Computed properties of Sr3Bi2O8 (R-3m)

This crystal was derived from Sr3V2O8 (R-3m) by replacing V by Bi.

How was it computed?
Structure relaxed by PBEsol in a DFT program. Also run on that structure: the hybrid PBE0. Relaxed separately: the machine-learned potential PET-MAD-S 1.6.

Computing times, on virtual CPUs of a shared Intel Xeon (Granite Rapids) server
Method | k-points | One run
PBEsol | 5×5×5 | 18 s on 1 CPU
r2SCAN | 5×5×5 | 80 s on 2 CPUs
PBE0 | 3×3×3 | 1.7 min on 2 CPUs
PET-MAD-S 1.6 | n/a | under 1 s on 1 CPU
One run is the wall time to compute the 13-atom cell from scratch, at fixed geometry with those k-points, plus any analysis of its bands, orbitals and charges, which differs between methods.

A machine-learned potential finds that this structure, once disturbed, distorts and gains at least 80 meV per atom. Spin-orbit coupling is left out of the properties listed below, though the crystal holds Bi.

Where are the atoms?
The crystal is trigonal (R-3m). Its primitive cell in extended XYZ format, in Å:
13
Lattice="0 0 6.0821 0 -5.2672 3.041 6.7636 1.7557 -3.041" pbc="T T T"
O 4.702 0.149 3.041
O 4.702 -2.708 1.392
O 4.702 -2.708 4.69
O 2.062 -3.66 3.041
O 2.062 -0.804 4.69
O 6.248 0 0
O 0.516 -3.511 6.082
O 2.062 -0.804 1.392
Bi 5.307 -1.756 3.041
Bi 1.457 -1.756 3.041
Sr 2.82 -3.511 6.082
Sr 3.944 0 0
Sr 0 0 0

What is known of its stability?
At 0 K, PBEsol finds it unstable, with imaginary vibration at the zone centre (down to 125i cm⁻¹).

What does the calculation predict?
Band gap (eV): PBEsol gives 1.18, PBE0 gives 3.40
Formation energy (eV/atom): PBEsol gives −1.769
Volume per atom (Å³): PBEsol gives 16.67, PET-MAD-S 1.6 gives 16.97
Harmonic-mean electron mass (m_e): PBEsol gives 0.263
Highest TO phonon at Γ (cm⁻¹): PBEsol gives 716, PET-MAD-S 1.6 gives 720

In PBEsol the gap is direct; the valence edge is mainly O p; the conduction edge is mainly O p and Bi s.